Computed properties of Zr6GaAl5 (C2/m)

This crystal was built from Ti6GaAl5 (C2/m; itself made from TiAl by substitution) by replacing Ti by Zr.

Method
Structure relaxed by PBEsol in a DFT program. Also run on that structure: r2SCAN. Relaxed separately: the machine-learned potential PET-OMAD-S.

Computing times, on virtual CPUs of a shared Intel Xeon (Granite Rapids) server
Method | k-points | One run
PBEsol | 6×6×5 | 1.7 min on 1 CPU
r2SCAN | 6×6×5 | 3.7 min on 4 CPUs
PET-OMAD-S | n/a | under 1 s on 1 CPU
One run is the wall time to compute the 12-atom cell from scratch, at fixed geometry with those k-points, plus any analysis of its bands, orbitals and charges, which differs between methods.

The density of states is a broadened average over interpolated bands, and can be 20% or more from the value at the Fermi level itself.

Properties
Method | Formation energy (eV/atom) | Volume per atom (Å³) | Bulk modulus (GPa) | Density of states within 0.4 eV of E_F (states/eV per atom)
PBEsol | −0.475 | 18.66 | n/a | 0.71
PET-OMAD-S | −0.483 | 18.65 | 103 | n/a
r2SCAN | n/a | n/a | n/a | 0.65

It has no band gap in PBEsol, and the states at the Fermi level are mainly Zr d.

Stability
At 0 K, PET-OMAD-S finds no imaginary vibration at the zone centre.

Structure
Monoclinic, C2/m (No. 12), with a = 8.531 Å, b = 8.213 Å, c = 6.736 Å, β = 108.4°
Al 4i (0.172, 0, 0.167), 2d (0, 1/2, 1/2), 4i (0.661, 0, 0.162)
Zr 8j (0.417, 0.254, 0.168), 4f (1/4, 1/4, 1/2)
Ga 2c (0, 0, 1/2)